Relaxed structures: Sn4Ge4AsO15

A second As atom was put on O sites at different distances from the first, in As-doped SnGeO4. All runs used one cell of 24 atoms, in which the atoms and the lattice relaxed.

Sn4Ge4AsO15 (Imm2), spin-polarized, relaxed in PBEsol:
{"group": "Imm2", "cell": {"a": 6.502, "b": 12.52, "c": 6.886}, "sites": [["As", "2b", 0, 0.5, 0.2956], ["Ge", "4d", 0, 0.1214, 0.5], ["Ge", "4d", 0, 0.3554, 0.509], ["O", "2a", 0, 0, 0.3239], ["O", "2a", 0, 0, 0.6853], ["O", "2b", 0, 0.5, 0.6654], ["O", "4d", 0, 0.2428, 0.3238], ["O", "4d", 0, 0.2432, 0.6868], ["O", "8e", 0.2015, 0.1277, 0.0147], ["O", "8e", 0.2083, 0.3728, 0.9883], ["Sn", "2a", 0, 0, 0.0091], ["Sn", "2b", 0, 0.5, 0.9427], ["Sn", "4d", 0, 0.2514, 0.0133]]}

Sn4Ge4AsO15 (Imm2), spin-polarized, relaxed in r2SCAN:
{"group": "Imm2", "cell": {"a": 6.478, "b": 12.457, "c": 6.874}, "sites": [["As", "2b", 0, 0.5, 0.7037], ["Ge", "4d", 0, 0.1216, 0.501], ["Ge", "4d", 0, 0.356, 0.4903], ["O", "2a", 0, 0, 0.3153], ["O", "2a", 0, 0, 0.6766], ["O", "2b", 0, 0.5, 0.3314], ["O", "4d", 0, 0.2433, 0.3137], ["O", "4d", 0, 0.2436, 0.6764], ["O", "8e", 0.2015, 0.1279, 0.9839], ["O", "8e", 0.2091, 0.3724, 0.014], ["Sn", "2a", 0, 0, 0.9907], ["Sn", "2b", 0, 0.5, 0.0547], ["Sn", "4d", 0, 0.2515, 0.9867]]}

Sn2Ge2AsO7 (Cm), middle pair, relaxed in PBEsol:
{"group": "Cm", "cell": {"a": 14.555, "b": 6.359, "c": 8.354, "beta": 122.23}, "sites": [["As", "2a", 0.0196, 0.5, 0.7813], ["As", "2a", 0.2, 0.5, 0.9799], ["Ge", "2a", 0.1306, 0.5, 0.1971], ["Ge", "2a", 0.1328, 0, 0.6342], ["Ge", "2a", 0.373, 0, 0.886], ["Ge", "2a", 0.3886, 0.5, 0.4114], ["O", "2a", 0.0088, 0, 0.6441], ["O", "2a", 0.2453, 0, 0.8804], ["O", "2a", 0.2656, 0.5, 0.4428], ["O", "2a", 0.2724, 0, 0.6116], ["O", "2a", 0.4666, 0.5, 0.2979], ["O", "2a", 0.4921, 0, 0.1745], ["O", "4b", 0.1223, 0.2745, 0.5485], ["O", "4b", 0.1264, 0.1964, 0.2045], ["O", "4b", 0.3603, 0.2087, 0.351], ["O", "4b", 0.3933, 0.2918, 0.8862], ["Sn", "2a", 0.2554, 0, 0.3601], ["Sn", "2a", 0.2563, 0.5, 0.6955], ["Sn", "2a", 0.4936, 0.5, 0.093], ["Sn", "2a", 0.4946, 0, 0.4298]]}

Sn2Ge2AsO7 (Cm), far pair, spin-polarized, relaxed in PBEsol:
{"group": "Cm", "cell": {"a": 14.576, "b": 6.562, "c": 7.738, "beta": 121.96}, "sites": [["As", "2a", 0.0103, 0.5, 0.2245], ["As", "2a", 0.2378, 0, 0.5214], ["Ge", "2a", 0.1076, 0, 0.6194], ["Ge", "2a", 0.1331, 0.5, 0.1076], ["Ge", "2a", 0.3687, 0, 0.8759], ["Ge", "2a", 0.3719, 0.5, 0.3809], ["O", "2a", 0.0074, 0.5, 0.8384], ["O", "2a", 0.2468, 0, 0.9169], ["O", "2a", 0.2573, 0.5, 0.1117], ["O", "2a", 0.2608, 0.5, 0.445], ["O", "2a", 0.4897, 0.5, 0.3544], ["O", "2a", 0.4975, 0.5, 0.6807], ["O", "4b", 0.1266, 0.302, 0.6559], ["O", "4b", 0.1272, 0.198, 0.0961], ["O", "4b", 0.3748, 0.3059, 0.8703], ["O", "4b", 0.3752, 0.2003, 0.3891], ["Sn", "2a", 0.0006, 0, 0.9476], ["Sn", "2a", 0.2469, 0.5, 0.6944], ["Sn", "2a", 0.2564, 0, 0.1849], ["Sn", "2a", 0.4995, 0, 0.5737]]}

Sn2Ge2AsO7 (Cm), far pair, spin-polarized, relaxed in r2SCAN:
{"group": "Cm", "cell": {"a": 14.537, "b": 6.536, "c": 7.81, "beta": 121.51}, "sites": [["As", "2a", 0.016, 0.5, 0.2202], ["As", "2a", 0.2409, 0, 0.5333], ["Ge", "2a", 0.1032, 0, 0.6098], ["Ge", "2a", 0.1261, 0.5, 0.0787], ["Ge", "2a", 0.3636, 0, 0.8876], ["Ge", "2a", 0.3689, 0.5, 0.3841], ["O", "2a", 0.0093, 0.5, 0.8243], ["O", "2a", 0.25, 0, 0.9314], ["O", "2a", 0.2574, 0.5, 0.1179], ["O", "2a", 0.2698, 0.5, 0.467], ["O", "2a", 0.4865, 0.5, 0.3558], ["O", "2a", 0.4987, 0.5, 0.6808], ["O", "4b", 0.1253, 0.1977, 0.0883], ["O", "4b", 0.1272, 0.3015, 0.6546], ["O", "4b", 0.3748, 0.1999, 0.387], ["O", "4b", 0.3757, 0.3056, 0.8766], ["Sn", "2a", 0.2493, 0.5, 0.7013], ["Sn", "2a", 0.255, 0, 0.1922], ["Sn", "2a", 0.4993, 0, 0.5618], ["Sn", "2a", 0.4998, 0.5, 0.9405]]}
